Relaxed structures: PuMn2Si2

Films of PuMn2Si2 with (100) faces were cut to different thicknesses. Each has the bulk's composition, and bare surfaces. The in-plane lattice was held at the bulk's, and all atoms relaxed.

PuMn2Si2 (I4/mmm), spin-polarized, relaxed in PBEsol:
{"group": "I4/mmm", "cell": {"a": 3.81, "c": 10.325}, "sites": [["Mn", "4d", 0, 0.5, 0.25], ["Pu", "2a", 0, 0, 0], ["Si", "4e", 0, 0, 0.381]]}

PuMn2Si2 (I4/mmm), spin-polarized, relaxed in LDA:
{"group": "I4/mmm", "cell": {"a": 3.777, "c": 10.201}, "sites": [["Mn", "4d", 0, 0.5, 0.25], ["Pu", "2a", 0, 0, 0], ["Si", "4e", 0, 0, 0.3806]]}

The (100) surface of PuMn2Si2 (I4/mmm), 3.8 Å film, spin-polarized, relaxed in PBEsol (doubtful):
10
Lattice="10.325 0 0 0 3.8097 0 0 0 14.9048" pbc="T T F"
Si 1.133 1.905 6.431
Si 9.193 1.905 6.431
Pu 5.163 1.905 6.526
Mn 3.318 1.905 7.214
Mn 7.007 1.905 7.214
Mn 1.844 0 7.69
Mn 8.481 0 7.69
Pu 0 0 8.378
Si 4.03 0 8.474
Si 6.295 0 8.474

The (100) surface of PuMn2Si2 (I4/mmm), 3.8 Å film, spin-polarized, relaxed in LDA:
10
Lattice="10.2006 0 0 0 3.7766 0 0 0 14.9048" pbc="T T F"
Si 1.125 1.888 6.422
Si 9.076 1.888 6.422
Pu 5.1 1.888 6.54
Mn 3.278 1.888 7.219
Mn 6.922 1.888 7.219
Mn 1.822 0 7.686
Mn 8.379 0 7.686
Pu 0 0 8.365
Si 3.976 0 8.483
Si 6.225 0 8.483

The (100) surface of PuMn2Si2 (I4/mmm), 5.7 Å film, spin-polarized, relaxed in PBEsol (doubtful):
15
Lattice="10.325 0 0 0 3.8097 0 0 0 16.8097" pbc="T T F"
Pu 5.163 1.905 6.507
Si 1.197 1.905 6.556
Si 9.128 1.905 6.556
Mn 2.482 0 6.712
Mn 7.843 0 6.712
Pu 0 0 8.405
Si 4.022 0 8.405
Si 6.303 0 8.405
Mn 2.668 1.905 8.405
Mn 7.657 1.905 8.405
Mn 2.482 0 10.098
Mn 7.843 0 10.098
Si 1.197 1.905 10.254
Pu 5.163 1.905 10.302
Si 9.128 1.905 10.254

The (100) surface of PuMn2Si2 (I4/mmm), 5.7 Å film, spin-polarized, relaxed in LDA (doubtful):
15
Lattice="10.2006 0 0 0 3.7766 0 0 0 16.8097" pbc="T T F"
Si 1.213 1.888 6.548
Pu 5.1 1.888 6.501
Si 8.987 1.888 6.548
Mn 2.531 0 6.697
Mn 7.67 0 6.697
Pu 0 0 8.405
Si 3.967 0 8.405
Si 6.233 0 8.405
Mn 2.626 1.888 8.405
Mn 7.575 1.888 8.405
Mn 2.531 0 10.112
Mn 7.67 0 10.112
Si 1.213 1.888 10.261
Pu 5.1 1.888 10.309
Si 8.987 1.888 10.261

The (100) surface of PuMn2Si2 (I4/mmm), 7.6 Å film, spin-polarized, relaxed in PBEsol:
20
Lattice="10.325 0 0 0 3.8097 0 0 0 18.7145" pbc="T T F"
Si 1.27 1.905 6.477
Si 9.055 1.905 6.477
Mn 2.629 0 6.612
Mn 7.696 0 6.612
Pu 5.163 1.905 6.615
Pu 0 0 8.261
Mn 2.641 1.905 8.408
Mn 7.684 1.905 8.408
Si 3.979 0 8.533
Si 6.346 0 8.533
Si 1.184 1.905 10.182
Si 9.141 1.905 10.182
Mn 2.521 0 10.307
Mn 7.804 0 10.307
Pu 5.163 1.905 10.454
Pu 0 0 12.1
Mn 2.533 1.905 12.103
Mn 7.792 1.905 12.103
Si 3.893 0 12.237
Si 6.433 0 12.237
